Relaxed structures from a DFT study of interstitial Zn in As2Te3 (C2/m)

They can include metastable forms and reference structures, such as a clean host or a free molecule. Learned potentials proposed many of the starting structures, and made any amorphous part.

A periodic cell (As20Te30Zn, charge +2), relaxed in DD-RSH-CAM:
51
Lattice="-0.8559 0 9.9521 7.3066 -10.0542 0.0239 7.3066 10.0542 0.0239" pbc="T T T"
Te 5.392 -6.031 0.391
Te 5.379 -2.099 0.403
Te 12.691 0.074 0.407
Te 5.547 1.748 0.599
Te 5.545 6.267 0.577
As 2.808 -2.105 1.382
As 10.124 0.096 1.402
As 10.275 -3.917 1.534
As 2.947 1.877 1.489
As 10.193 4.025 1.519
Te 7.499 -8.029 2.694
Te 7.521 -4.034 2.721
Te 7.466 -0.011 2.723
Te 7.454 4.01 2.667
Te 7.432 8.043 2.687
Te 3.585 -4.02 3.422
Te 3.565 -0.016 3.433
Te 10.925 2.01 3.435
Te 3.692 4.003 3.377
Te 10.917 -2.019 3.463
As 8.513 -6.041 4.217
As 8.419 -2.013 4.239
As 1.061 -0.005 4.187
As 8.427 2.01 4.2
As 8.387 6.03 4.187
As 5.176 6.093 5.64
As 5.233 1.923 5.682
As 5.479 -2.036 5.847
As 12.73 0.02 5.844
As 5.465 -6.036 5.851
Te 9.94 -3.924 6.519
Te 2.675 1.877 6.486
Te 2.969 -1.997 6.552
Te 10.229 -0.018 6.592
Te 10.253 4.021 6.587
Te 6.332 4.017 6.963
Te 6.317 7.966 7.203
Te 6.359 0.056 7.267
Te 6.369 -8.047 7.38
Te 6.384 -4.043 7.406
As 2.801 4.004 8.021
As 3.619 -4.079 8.556
As 10.923 2.068 8.574
As 10.976 -1.863 8.678
As 3.682 -0.163 8.658
Zn 4.97 4.003 9.252
Te 8.092 -6.044 9.64
Te 1.136 -0.059 9.625
Te 8.404 2.054 9.639
Te 8.403 5.98 9.626
Te 8.441 -1.973 9.676

A periodic cell (As20Te30Zn, charge +1, net moment 1 μB), relaxed in DD-RSH-CAM:
51
Lattice="-0.8559 0 9.9521 7.3066 -10.0542 0.0239 7.3066 10.0542 0.0239" pbc="T T T"
Te 5.634 6.012 0.149
Te 5.401 -6.013 0.385
Te 5.407 -2.073 0.387
Te 12.741 0.018 0.393
Te 5.437 1.948 0.368
As 8.857 -4.053 0.995
As 2.87 -2.091 1.38
As 10.169 4.06 1.407
As 10.252 0.116 1.491
As 2.946 1.849 1.458
Zn 11.1 -4.048 2.007
Te 7.441 8.025 2.643
Te 7.442 3.998 2.655
Te 7.568 -8.039 2.869
Te 7.574 -0.053 2.891
Te 3.554 -4.045 3.42
Te 7.47 -4.044 3.418
Te 3.626 -0.082 3.356
Te 10.937 2.05 3.38
Te 11.194 -1.892 3.527
Te 3.879 3.856 3.507
As 1.134 -0.089 4.195
As 8.45 2.057 4.231
As 8.353 6.015 4.157
As 8.747 -6.226 4.503
As 8.768 -1.861 4.524
As 12.555 0.01 5.746
As 5.26 1.957 5.723
As 5.278 6.012 5.723
As 5.406 -6.029 5.853
As 5.413 -2.063 5.853
Te 10.138 -4.044 6.636
Te 2.912 -2.043 6.57
Te 10.078 0.044 6.615
Te 2.785 1.921 6.599
Te 10.212 4.012 6.598
Te 6.255 3.95 7.194
Te 6.247 8.074 7.195
Te 6.316 -8.099 7.294
Te 6.326 0.007 7.296
Te 6.381 -4.047 7.378
As 3.648 3.985 8.549
As 3.629 -4.043 8.556
As 10.948 -2.026 8.575
As 3.647 -0.093 8.604
As 10.949 2.063 8.639
Te 8.269 -6.217 9.428
Te 8.263 -1.882 9.443
Te 8.412 6.013 9.549
Te 1.116 -0.036 9.628
Te 8.418 1.998 9.658

A periodic cell (As20Te30Zn), relaxed in DD-RSH-CAM:
51
Lattice="-0.8559 0 9.9521 7.3066 -10.0542 0.0239 7.3066 10.0542 0.0239" pbc="T T T"
Te 5.556 6.013 0.241
Te 5.416 -6.007 0.38
Te 5.427 -2.083 0.379
Te 12.756 0.001 0.423
Te 5.455 1.969 0.396
As 8.574 -4.049 0.889
As 2.898 -2.074 1.378
As 10.193 4.041 1.404
As 10.248 0.056 1.484
As 2.949 1.906 1.458
Zn 10.815 -4.048 1.924
Te 7.436 4 2.64
Te 7.439 8.025 2.632
Te 7.551 -8.031 2.822
Te 7.547 -0.06 2.829
Te 3.55 -4.046 3.441
Te 3.62 -0.055 3.36
Te 10.92 2.02 3.381
Te 11.096 -1.931 3.524
Te 3.796 3.895 3.506
Te 7.359 -4.049 3.594
As 8.35 6.015 4.146
As 1.123 -0.07 4.164
As 8.426 2.035 4.193
As 8.677 -6.222 4.52
As 8.677 -1.874 4.524
As 5.31 1.972 5.743
As 5.361 6.012 5.728
As 12.608 -0.002 5.764
As 5.432 -6.057 5.873
As 5.439 -2.034 5.874
Te 10.213 -4.042 6.621
Te 2.939 -2.019 6.568
Te 10.14 0.038 6.642
Te 2.843 1.928 6.625
Te 10.239 3.99 6.594
Te 6.36 3.965 7.18
Te 6.356 8.061 7.177
Te 6.356 -8.126 7.318
Te 6.363 0.036 7.319
Te 6.373 -4.048 7.392
As 3.624 -4.045 8.561
As 11.006 -2.041 8.584
As 3.657 -0.053 8.611
As 10.952 2.019 8.636
As 3.701 4.009 8.557
Te 8.368 -6.191 9.375
Te 8.364 -1.903 9.378
Te 1.132 -0.026 9.627
Te 8.398 6.013 9.571
Te 8.426 1.991 9.652
